Relaxed structures: ZrO2

A uniaxial stress strained ZrO2 along [100]. Positive strain is tensile. The atoms and the rest of the lattice relaxed, so that the only stress is the imposed one.

ZrO2 (P21/c), -1.2% uniaxial strain along [100], relaxed in PBEsol (VASP):
{"group": "P2_1/c", "cell": {"a": 5.069, "b": 5.241, "c": 5.291, "beta": 99.07}, "sites": [["O", "4e", 0.0744, 0.1565, 0.8363], ["O", "4e", 0.4462, 0.7409, 0.9806], ["Zr", "4e", 0.2781, 0.043, 0.2102]]}

ZrO2 (P21/c), +1.2% uniaxial strain along [100], relaxed in PBEsol (VASP):
{"group": "P2_1/c", "cell": {"a": 5.193, "b": 5.19, "c": 5.298, "beta": 100.08}, "sites": [["O", "4e", 0.0674, 0.1678, 0.8441], ["O", "4e", 0.4507, 0.7434, 0.9796], ["Zr", "4e", 0.2765, 0.0429, 0.2087]]}

ZrO2 (P21/c), +2.4% uniaxial strain along [100], relaxed in PBEsol (VASP):
{"group": "P2_1/c", "cell": {"a": 5.254, "b": 5.167, "c": 5.298, "beta": 100.58}, "sites": [["O", "4e", 0.0649, 0.1723, 0.847], ["O", "4e", 0.4528, 0.7445, 0.9794], ["Zr", "4e", 0.2757, 0.0429, 0.208]]}

ZrO2 (P21/c), +2.4% uniaxial strain along [100], other dimensions held, relaxed in PBEsol (VASP):
{"group": "P2_1/c", "cell": {"a": 5.254, "b": 5.215, "c": 5.3, "beta": 99.81}, "sites": [["O", "4e", 0.0662, 0.1706, 0.8469], ["O", "4e", 0.4538, 0.7437, 0.9784], ["Zr", "4e", 0.2753, 0.0429, 0.2087]]}
